Ga5AlAs4Sb2 (Pmm2)

The starting structure is that of GaAs (F-43m), with 1/3 of the As replaced by Sb and 1/6 of the Ga replaced by Al in one ordered arrangement.

Method
Our DFT code relaxed the cell in HSE06, with our DFT code's soft PAW datasets, plane waves to 420 eV, Gaussian smearing of 0.02 eV. A copy was also relaxed with the machine-learned potential MACE-MPA-0 and PBEsol (our DFT code).

Computing times, on virtual CPUs of a shared AMD EPYC server
Method | k-points | One run
HSE06 (our DFT code) | 6×6×2 | 2.3 min on 4 CPUs
HSE06 (VASP) | 3×3×1 | not given
PBEsol (our DFT code) | 6×6×2 | 72 s on 1 CPU
r2SCAN (our DFT code) | 6×6×2 | 1.9 min on 1 CPU
TASK (VASP) | 6×6×2 | not given
DD-RSH-CAM (VASP) | 3×3×1 | not given
MACE-MPA-0 | n/a | under 1 s on 1 CPU
One run is the wall time to compute the 12-atom cell from scratch, at fixed geometry with those k-points, plus any analysis of its bands, orbitals and charges, which differs between methods. One run of DD-RSH-CAM (VASP) leaves out the run for its permittivity. Semilocal runs correct the energies, forces and stresses of HSE06 (VASP) for a coarse k-mesh, and a single run's time leaves them out.

The hardness isn't simulated, but is estimated as 0.151 times the shear modulus, by Teter's empirical rule. In tests on known covalent crystals, that was typically within 20% of the measured hardness, and at times 50% off. It leaves out the hardening of real samples by alloying, dopants and other defects.

Structure
The crystal is orthorhombic (Pmm2). Its primitive cell in POSCAR format:
Ga5AlAs4Sb2
1.0
4.1317 0 0
0 4.1327 0
0 0 17.4945
Al Ga As Sb
1 5 4 2
Direct
0 0 0.6583
0 0 0.0002
0.5 0.5 0.1588
0 0 0.341
0.5 0.5 0.4996
0.5 0.5 0.8416
0 0.5 0.4204
0.5 0 0.5794
0.5 0 0.9209
0 0.5 0.0795
0.5 0 0.2499
0 0.5 0.7504

Al has 2 As at 2.48 and 2 Sb at 2.62 Å.

Stability
At 0 K, PBEsol finds no imaginary vibration at the zone centre.

Properties
Property | HSE06 | MACE-MPA-0 | PBEsol
Formation energy (eV/atom) | −0.377 | −0.277 | −0.230
Bulk modulus (GPa) | n/a | 55 | 63
Vickers hardness estimate (GPa) | n/a | 4.2 | 5.6
Shear modulus (GPa) | n/a | 28 | 37

mBJ in the program VASP has no result, as it failed a test of convergence.